Relaxed structures: InTaO4

One point defect at a time was put into InTaO4: O vacancy (next to 1 In and 2 Ta); In vacancy; H interstitial. The perfect cell has 24 atoms. Its lattice was held, and the atoms relaxed.

A neutral O vacancy (next to 1 In and 2 Ta) in InTaO4 (P2/c), 24-atom cell, relaxed in r2SCAN:
23
Lattice="-4.4841 0 -5.3761 5.1905 0 -4.9365 4.8373 -5.7992 0.2198" pbc="T T T"
Ta 3.06 -3.944 -8.95
In 0.598 -0.989 -8.992
O 4.252 -5.095 -8.085
O 4.048 -2.29 -7.952
O 1.954 -3.521 -7.33
O 1.7 -0.689 -7.213
Ta 2.855 -1.85 -6.436
In 4.832 -4.346 -5.947
O -0.744 -0.746 -5.725
O -0.982 -3.527 -5.579
O 4.108 -0.76 -5.514
O 1.859 -2.387 -4.796
O 1.514 -5.111 -4.635
O 6.543 -2.308 -4.554
O 6.339 -5.127 -4.385
In 0.332 -1.03 -3.92
Ta 2.568 -3.926 -3.617
O 3.899 -5.106 -2.949
O 3.655 -2.344 -2.759
O 1.487 -3.553 -2.142
O 1.335 -0.731 -2.048
Ta 2.53 -1.902 -1.154
In 4.955 -4.807 -1.104

A neutral O vacancy (next to 1 In and 2 Ta) in InTaO4 (P2/c), 24-atom cell, relaxed in PBE:
23
Lattice="-4.5206 0 -5.4257 5.2382 0 -4.9865 4.8794 -5.8764 0.2196" pbc="T T T"
In 0.603 -0.997 -9.088
Ta 3.095 -3.992 -9.039
O 4.292 -5.161 -8.188
O 4.087 -2.322 -8.032
O 1.995 -3.574 -7.391
O 1.722 -0.714 -7.293
Ta 2.881 -1.881 -6.512
In 4.856 -4.39 -5.993
O -0.755 -0.774 -5.771
O -0.998 -3.579 -5.638
O 4.146 -0.785 -5.582
O 1.899 -2.423 -4.849
O 1.533 -5.159 -4.676
O 6.601 -2.344 -4.606
O 6.399 -5.191 -4.408
In 0.339 -1.034 -3.954
Ta 2.584 -3.961 -3.641
O 3.932 -5.152 -2.982
O 3.682 -2.371 -2.787
O 1.505 -3.601 -2.164
O 1.35 -0.754 -2.06
Ta 2.554 -1.937 -1.161
In 5.001 -4.872 -1.117

A neutral In vacancy in InTaO4 (P2/c), 24-atom cell, spin-polarized, relaxed in r2SCAN:
23
Lattice="-4.4841 0 -5.3761 5.1905 0 -4.9365 4.8373 -5.7992 0.2198" pbc="T T T"
In 0.527 -0.977 -8.958
Ta 3.099 -3.754 -8.916
O 3.999 -5.212 -8.232
O 4.099 -2.328 -7.877
O 1.828 -3.378 -7.337
O 1.622 -1.034 -7.181
Ta 3.035 -2.028 -6.211
O -0.883 -0.682 -5.63
O -1.004 -3.426 -5.539
O 4.069 -0.657 -5.496
O 3.847 -3.517 -5.289
O 1.739 -2.302 -4.737
O 1.39 -5.099 -4.554
O 6.462 -2.279 -4.536
O 6.432 -5.135 -4.277
In 0.295 -0.981 -3.927
Ta 2.708 -3.97 -3.823
O 3.863 -5.141 -2.896
O 3.574 -2.356 -2.679
O 1.642 -3.396 -2.248
O 1.246 -0.61 -2.002
In 4.878 -4.721 -1.079
Ta 2.436 -1.774 -1.111

A neutral In vacancy in InTaO4 (P2/c), 24-atom cell, spin-polarized, relaxed in PBE:
23
Lattice="-4.5206 0 -5.4257 5.2382 0 -4.9865 4.8794 -5.8764 0.2196" pbc="T T T"
Ta 3.016 -3.839 -8.964
In 0.606 -0.954 -8.991
O 4.108 -5.234 -8.297
O 4.088 -2.362 -7.961
O 1.868 -3.529 -7.369
O 1.762 -0.817 -7.263
Ta 2.939 -1.942 -6.33
O -0.86 -0.75 -5.71
O -1.09 -3.533 -5.631
O 4.127 -0.713 -5.504
O 3.837 -3.529 -5.38
O 1.713 -2.328 -4.803
O 1.454 -5.158 -4.633
O 6.53 -2.325 -4.56
O 6.491 -5.252 -4.238
Ta 2.777 -3.998 -3.909
In 0.273 -1.011 -3.944
O 3.929 -5.174 -2.947
O 3.635 -2.358 -2.726
O 1.645 -3.414 -2.323
O 1.255 -0.703 -2.003
In 4.914 -4.829 -1.069
Ta 2.471 -1.868 -1.111

A neutral H interstitial in InTaO4 (P2/c), 24-atom cell, relaxed in r2SCAN:
25
Lattice="-4.4841 0 -5.3761 5.1905 0 -4.9365 4.8373 -5.7992 0.2198" pbc="T T T"
In 0.574 -0.944 -9.003
Ta 3.123 -3.626 -8.751
O 4.228 -4.994 -8.041
O 4.133 -2.186 -7.834
O 1.814 -3.478 -7.256
O 1.644 -0.668 -7.145
Ta 2.802 -1.929 -6.343
In 5.272 -4.709 -6.211
O -0.747 -0.612 -5.677
O -0.974 -3.37 -5.481
O 3.903 -0.571 -5.407
O 3.861 -3.425 -5.29
H 7.32 -5.614 -4.754
O 1.707 -2.264 -4.704
O 1.473 -5.049 -4.521
O 6.529 -2.244 -4.474
O 6.517 -5.113 -4.417
In 0.333 -0.921 -3.821
Ta 2.676 -3.836 -3.719
O 3.948 -5.014 -2.943
O 3.639 -2.215 -2.709
O 1.577 -3.469 -2.111
O 1.297 -0.644 -1.919
Ta 2.539 -1.834 -1.123
In 4.856 -4.754 -0.998

A neutral H interstitial in InTaO4 (P2/c), 24-atom cell, relaxed in PBE:
25
Lattice="-4.5206 0 -5.4257 5.2382 0 -4.9865 4.8794 -5.8764 0.2196" pbc="T T T"
In 0.613 -0.96 -9.083
Ta 3.174 -3.686 -8.872
O 4.276 -5.059 -8.157
O 4.131 -2.249 -7.89
O 1.883 -3.493 -7.363
O 1.675 -0.686 -7.198
In 5.308 -4.769 -6.277
Ta 2.828 -1.937 -6.349
O -0.775 -0.64 -5.741
O -0.978 -3.422 -5.535
O 3.949 -0.59 -5.472
O 3.883 -3.463 -5.328
H 7.373 -5.7 -4.78
O 1.705 -2.29 -4.758
O 1.5 -5.099 -4.557
O 6.597 -2.285 -4.538
O 6.577 -5.18 -4.437
In 0.288 -0.941 -3.856
Ta 2.715 -3.879 -3.743
O 3.978 -5.071 -2.953
O 3.67 -2.238 -2.747
O 1.596 -3.504 -2.136
O 1.299 -0.659 -1.945
Ta 2.542 -1.864 -1.157
In 4.946 -4.796 -1.013
